Relaxed structures from a DFT study of B on N's site in GaN (P63mc)

They can include metastable forms and reference structures, such as a clean host or a free molecule. Learned potentials proposed many of the starting structures, and made any amorphous part.

A periodic cell (BGa36N35, charge -1, net moment 1 μB), relaxed in DD-RSH-CAM:
72
Lattice="9.5516 0 0 4.7758 8.2719 0 0 0 10.3689" pbc="T T T"
Ga 4.78 4.596 0.011
Ga 7.981 4.598 -0.001
Ga 6.378 7.371 -0.001
Ga 9.563 7.361 0.003
Ga 12.747 7.383 0.002
B 9.572 1.863 1.911
N 7.92 4.65 1.948
N 6.389 7.288 1.948
N 3.189 1.819 1.953
N 6.363 1.831 1.956
N 4.757 4.576 1.962
N 11.138 4.622 1.953
N 12.726 7.336 1.958
N 9.557 7.357 1.958
Ga 1.586 0.837 2.616
Ga 4.775 0.918 2.592
Ga 3.151 3.66 2.583
Ga 6.372 3.677 2.581
Ga 9.495 3.72 2.611
Ga 4.776 6.424 2.581
Ga 7.968 6.439 2.597
Ga 11.142 6.434 2.594
Ga 7.942 0.889 2.668
N 4.787 0.922 4.546
N 3.186 3.68 4.543
N 6.372 3.684 4.543
N 4.783 6.433 4.544
N 11.15 6.447 4.55
N 1.626 0.9 4.591
N 7.939 0.906 4.612
N 9.553 3.724 4.594
N 7.97 6.444 4.554
Ga 9.564 1.851 5.133
Ga 3.198 1.841 5.179
Ga 6.363 1.851 5.194
Ga 4.777 4.596 5.179
Ga 7.957 4.611 5.193
Ga 11.152 4.611 5.182
Ga 6.375 7.345 5.195
Ga 12.744 7.343 5.199
Ga 9.559 7.36 5.19
N 3.203 1.85 7.126
N 6.36 1.849 7.138
N 9.561 1.845 7.101
N 4.777 4.595 7.139
N 7.942 4.606 7.136
N 11.165 4.607 7.129
N 6.368 7.332 7.138
N 12.741 7.34 7.143
N 9.557 7.356 7.144
Ga 1.604 0.916 7.726
Ga 7.968 0.924 7.736
Ga 9.555 3.691 7.727
Ga 4.779 0.925 7.786
Ga 3.187 3.678 7.784
Ga 6.367 3.679 7.788
Ga 4.779 6.43 7.79
Ga 7.964 6.436 7.787
Ga 11.149 6.434 7.789
N 1.639 0.9 9.644
N 9.559 3.729 9.644
N 4.791 0.928 9.735
N 7.957 0.917 9.664
N 3.188 3.679 9.738
N 6.375 3.68 9.74
N 4.782 6.437 9.741
N 7.973 6.444 9.731
N 11.158 6.445 9.736
Ga 9.587 1.86 10.291
Ga 3.177 1.829 10.365
Ga 6.4 1.833 10.367
Ga 11.133 4.597 10.367

A periodic cell (BGa36N35, charge +2), relaxed in DD-RSH-CAM:
72
Lattice="9.5516 0 0 4.7758 8.2719 0 0 0 10.3689" pbc="T T T"
N 3.189 1.823 1.938
N 6.35 1.829 1.856
N 4.753 4.591 1.95
N 7.922 4.668 1.857
N 6.378 7.335 1.933
N 9.569 7.345 1.94
N 11.076 4.523 1.97
N 12.751 7.394 1.958
Ga 8.03 1.056 2.446
Ga 6.381 3.671 2.44
Ga 1.576 0.904 2.487
Ga 4.8 0.904 2.547
Ga 9.403 3.624 2.51
Ga 4.783 6.44 2.545
Ga 3.164 3.653 2.556
Ga 7.975 6.445 2.554
Ga 11.145 6.422 2.562
B 8.143 2.686 4.021
N 6.774 3.452 4.391
N 1.644 0.898 4.481
N 4.807 0.902 4.513
N 8.045 1.122 4.53
N 3.204 3.66 4.52
N 4.812 6.438 4.51
N 7.996 6.437 4.523
N 11.174 6.426 4.524
N 9.455 3.565 4.605
Ga 3.227 1.816 5.158
Ga 11.157 4.584 5.176
Ga 4.688 4.656 5.194
Ga 6.412 7.344 5.159
Ga 9.581 7.347 5.176
Ga 12.764 7.358 5.153
Ga 6.309 1.767 5.272
Ga 7.997 4.707 5.3
Ga 9.754 1.744 5.351
N 3.206 1.82 7.106
N 4.8 4.577 7.094
N 11.154 4.575 7.114
N 6.391 7.338 7.105
N 9.579 7.335 7.115
N 12.756 7.349 7.091
N 6.38 1.82 7.166
N 9.603 1.802 7.218
N 7.975 4.595 7.191
Ga 1.655 0.878 7.806
Ga 4.779 0.889 7.778
Ga 7.984 0.893 7.784
Ga 3.193 3.651 7.764
Ga 6.377 3.667 7.78
Ga 9.578 3.658 7.8
Ga 4.8 6.433 7.758
Ga 7.985 6.449 7.785
Ga 11.165 6.418 7.768
N 1.65 0.882 9.729
N 4.79 0.896 9.705
N 7.989 0.899 9.724
N 3.194 3.662 9.712
N 6.368 3.674 9.709
N 4.793 6.423 9.704
N 7.99 6.441 9.707
N 11.169 6.408 9.724
N 9.566 3.633 9.753
Ga 6.374 1.823 10.295
Ga 4.776 4.59 10.344
Ga 7.968 4.605 10.302
Ga 3.222 1.827 10.354
Ga 9.61 1.773 10.354
Ga 11.15 4.57 10.365
Ga 6.394 7.319 10.355
Ga 9.579 7.34 10.355
Ga 12.754 7.336 10.359

A periodic cell (BGa36N35, net moment 2 μB), relaxed in HSE06:
72
Lattice="9.5516 0 0 4.7758 8.2719 0 0 0 10.3689" pbc="T T T"
Ga 3.167 1.843 0.001
Ga 4.777 4.602 0.005
Ga 6.359 7.384 0.002
B 9.551 1.811 1.908
N 7.936 4.622 1.938
N 11.154 4.614 1.936
N 3.171 1.817 1.963
N 6.367 1.819 1.961
N 4.77 4.572 1.957
N 6.372 7.316 1.958
N 9.547 7.349 1.955
N 12.723 7.312 1.951
Ga 4.771 0.908 2.599
Ga 3.173 3.661 2.589
Ga 6.371 3.664 2.587
Ga 9.541 3.782 2.577
Ga 4.775 6.413 2.591
Ga 7.955 6.435 2.594
Ga 11.133 6.433 2.594
Ga 1.625 0.835 2.683
Ga 7.916 0.833 2.676
N 4.778 0.915 4.549
N 3.186 3.67 4.541
N 6.368 3.671 4.54
N 9.551 3.685 4.537
N 4.779 6.427 4.547
N 7.964 6.432 4.546
N 11.142 6.431 4.544
N 1.623 0.892 4.615
N 7.937 0.894 4.608
Ga 3.2 1.84 5.204
Ga 6.356 1.841 5.199
Ga 9.557 1.831 5.157
Ga 4.777 4.59 5.184
Ga 7.95 4.597 5.177
Ga 11.154 4.596 5.177
Ga 6.37 7.327 5.211
Ga 12.736 7.326 5.208
Ga 9.552 7.352 5.19
N 3.183 1.843 7.148
N 6.347 1.845 7.142
N 9.541 1.849 7.117
N 4.768 4.594 7.14
N 7.936 4.608 7.12
N 11.149 4.605 7.12
N 12.731 7.341 7.147
N 9.543 7.356 7.142
N 6.355 7.344 7.151
Ga 1.582 0.922 7.749
Ga 7.947 0.92 7.744
Ga 9.542 3.703 7.719
Ga 4.767 0.922 7.792
Ga 3.177 3.679 7.78
Ga 6.359 3.679 7.781
Ga 4.768 6.429 7.792
Ga 7.951 6.439 7.783
Ga 11.135 6.438 7.78
N 9.551 3.766 9.641
N 1.588 0.939 9.695
N 4.772 0.935 9.744
N 7.949 0.932 9.684
N 3.183 3.686 9.735
N 6.37 3.686 9.735
N 4.777 6.442 9.743
N 7.953 6.463 9.731
N 11.149 6.46 9.729
Ga 9.539 1.933 10.257
Ga 11.143 4.62 10.345
Ga 6.38 1.842 10.367
Ga 7.959 4.621 10.351
Ga 9.551 7.366 10.367
Ga 12.742 7.383 10.362

A periodic cell (BGa36N35, net moment 2 μB), relaxed in DD-RSH-CAM:
72
Lattice="9.5516 0 0 4.7758 8.2719 0 0 0 10.3689" pbc="T T T"
Ga 3.167 1.84 0.007
Ga 4.778 4.602 0.007
Ga 6.364 7.385 0.006
Ga 9.556 7.365 -0.001
B 9.587 1.809 1.914
N 7.942 4.624 1.937
N 11.162 4.615 1.937
N 3.19 1.816 1.968
N 6.372 1.823 1.96
N 4.774 4.576 1.961
N 6.389 7.306 1.96
N 9.559 7.349 1.959
N 12.732 7.319 1.95
Ga 4.778 0.91 2.6
Ga 3.178 3.658 2.589
Ga 6.377 3.668 2.585
Ga 9.544 3.781 2.573
Ga 4.786 6.418 2.591
Ga 7.967 6.432 2.595
Ga 11.144 6.431 2.594
Ga 1.633 0.833 2.685
Ga 7.903 0.838 2.663
N 3.194 3.67 4.543
N 6.373 3.673 4.54
N 9.558 3.688 4.535
N 4.786 6.427 4.548
N 7.974 6.432 4.549
N 11.15 6.433 4.544
N 1.639 0.888 4.623
N 4.788 0.915 4.551
N 7.944 0.898 4.596
Ga 9.568 1.83 5.146
Ga 3.209 1.839 5.208
Ga 6.363 1.844 5.198
Ga 4.782 4.591 5.185
Ga 7.957 4.596 5.177
Ga 11.161 4.595 5.175
Ga 6.38 7.326 5.214
Ga 12.746 7.329 5.204
Ga 9.56 7.351 5.194
N 6.356 1.846 7.142
N 9.551 1.848 7.111
N 4.776 4.595 7.141
N 7.943 4.608 7.121
N 11.16 4.606 7.12
N 12.741 7.341 7.145
N 9.553 7.356 7.145
N 3.196 1.845 7.152
N 6.365 7.341 7.155
Ga 1.593 0.921 7.745
Ga 7.955 0.921 7.736
Ga 9.551 3.704 7.713
Ga 4.777 0.921 7.795
Ga 3.187 3.679 7.784
Ga 6.366 3.68 7.78
Ga 4.778 6.428 7.793
Ga 7.961 6.438 7.785
Ga 11.145 6.438 7.78
N 9.552 3.762 9.637
N 1.59 0.938 9.694
N 4.776 0.935 9.746
N 7.95 0.932 9.678
N 3.186 3.684 9.739
N 6.372 3.686 9.736
N 4.781 6.444 9.745
N 7.957 6.462 9.734
N 11.154 6.458 9.731
Ga 9.532 1.928 10.24
Ga 11.144 4.615 10.346
Ga 6.381 1.843 10.366
Ga 7.963 4.62 10.35
Ga 12.746 7.382 10.36

A periodic cell (BGa36N35, charge -1, atomic moments summing to 0.8 μB), relaxed in r2SCAN:
72
Lattice="9.5516 0 0 4.7758 8.2719 0 0 0 10.3689" pbc="T T T"
Ga 3.167 1.829 0.001
Ga 6.392 1.833 0.001
Ga 4.772 4.595 0.011
Ga 7.974 4.596 0.003
Ga 11.125 4.596 0.003
Ga 6.369 7.371 0.001
Ga 9.552 7.359 0.004
Ga 12.74 7.379 0.002
B 9.564 1.864 1.916
N 7.92 4.646 1.949
N 6.381 7.3 1.949
N 3.18 1.819 1.954
N 6.359 1.83 1.957
N 4.754 4.578 1.959
N 11.131 4.622 1.956
N 12.72 7.339 1.957
N 9.549 7.358 1.957
Ga 1.558 0.851 2.615
Ga 4.767 0.918 2.592
Ga 3.148 3.661 2.581
Ga 6.369 3.675 2.58
Ga 9.493 3.699 2.607
Ga 4.771 6.423 2.579
Ga 7.959 6.439 2.596
Ga 11.134 6.434 2.594
Ga 7.949 0.892 2.66
N 4.778 0.923 4.544
N 3.179 3.679 4.539
N 6.365 3.681 4.54
N 4.775 6.432 4.539
N 11.143 6.444 4.548
N 1.617 0.901 4.586
N 7.934 0.906 4.604
N 9.546 3.724 4.592
N 7.964 6.444 4.551
Ga 9.556 1.853 5.138
Ga 3.19 1.843 5.183
Ga 6.357 1.849 5.194
Ga 4.771 4.596 5.181
Ga 7.95 4.611 5.194
Ga 11.147 4.608 5.188
Ga 6.367 7.345 5.194
Ga 12.737 7.343 5.198
Ga 9.553 7.359 5.191
N 3.193 1.846 7.129
N 6.353 1.847 7.138
N 9.55 1.843 7.103
N 4.769 4.593 7.139
N 7.935 4.606 7.136
N 11.155 4.607 7.133
N 6.359 7.336 7.135
N 12.734 7.34 7.141
N 9.549 7.356 7.144
Ga 1.592 0.918 7.734
Ga 7.957 0.922 7.742
Ga 9.546 3.688 7.734
Ga 4.771 0.924 7.789
Ga 3.177 3.676 7.785
Ga 6.36 3.678 7.79
Ga 4.771 6.43 7.789
Ga 7.954 6.436 7.789
Ga 11.141 6.435 7.791
N 9.552 3.724 9.649
N 1.627 0.901 9.65
N 4.783 0.927 9.737
N 7.954 0.918 9.67
N 3.179 3.678 9.737
N 6.368 3.679 9.74
N 4.774 6.435 9.739
N 7.962 6.441 9.732
N 11.149 6.445 9.738
Ga 9.579 1.857 10.321
